Relaxed structures: CoSi2

Hydrostatic pressure was applied to CoSi2. The atoms and the lattice relaxed at each pressure.

CoSi2 (Fm-3m), at 5 GPa, relaxed in r2SCAN (VASP):
{"group": "Fm-3m", "cell": {"a": 5.272}, "sites": [["Co", "4a", 0, 0, 0], ["Si", "8c", 0.25, 0.25, 0.25]]}

CoSi2 (Fm-3m), at 5 GPa, relaxed in PBE (GPAW):
{"group": "Fm-3m", "cell": {"a": 5.325}, "sites": [["Co", "4a", 0, 0, 0], ["Si", "8c", 0.25, 0.25, 0.25]]}

CoSi2 (Fm-3m), at 5 GPa, relaxed in LAK (VASP):
{"group": "Fm-3m", "cell": {"a": 5.299}, "sites": [["Co", "4a", 0, 0, 0], ["Si", "8c", 0.25, 0.25, 0.25]]}

CoSi2 (Fm-3m), at 5 GPa, relaxed in LDA (CP2K):
{"group": "Fm-3m", "cell": {"a": 5.232}, "sites": [["Co", "4a", 0, 0, 0], ["Si", "8c", 0.25, 0.25, 0.25]]}

CoSi2 (Fm-3m), at 10 GPa, relaxed in r2SCAN (VASP):
{"group": "Fm-3m", "cell": {"a": 5.233}, "sites": [["Co", "4a", 0, 0, 0], ["Si", "8c", 0.25, 0.25, 0.25]]}

CoSi2 (Fm-3m), at 10 GPa, relaxed in PBE (GPAW):
{"group": "Fm-3m", "cell": {"a": 5.284}, "sites": [["Co", "4a", 0, 0, 0], ["Si", "8c", 0.25, 0.25, 0.25]]}

CoSi2 (Fm-3m), at 10 GPa, relaxed in LAK (VASP):
{"group": "Fm-3m", "cell": {"a": 5.259}, "sites": [["Co", "4a", 0, 0, 0], ["Si", "8c", 0.25, 0.25, 0.25]]}

CoSi2 (Fm-3m), at 10 GPa, relaxed in LDA (CP2K):
{"group": "Fm-3m", "cell": {"a": 5.194}, "sites": [["Co", "4a", 0, 0, 0], ["Si", "8c", 0.25, 0.25, 0.25]]}

CoSi2 (Fm-3m), at 15 GPa, relaxed in r2SCAN (VASP):
{"group": "Fm-3m", "cell": {"a": 5.199}, "sites": [["Co", "4a", 0, 0, 0], ["Si", "8c", 0.25, 0.25, 0.25]]}

CoSi2 (Fm-3m), at 15 GPa, relaxed in PBE (GPAW):
{"group": "Fm-3m", "cell": {"a": 5.246}, "sites": [["Co", "4a", 0, 0, 0], ["Si", "8c", 0.25, 0.25, 0.25]]}

CoSi2 (Fm-3m), at 15 GPa, relaxed in LAK (VASP):
{"group": "Fm-3m", "cell": {"a": 5.223}, "sites": [["Co", "4a", 0, 0, 0], ["Si", "8c", 0.25, 0.25, 0.25]]}

CoSi2 (Fm-3m), at 15 GPa, relaxed in LDA (CP2K):
{"group": "Fm-3m", "cell": {"a": 5.16}, "sites": [["Co", "4a", 0, 0, 0], ["Si", "8c", 0.25, 0.25, 0.25]]}
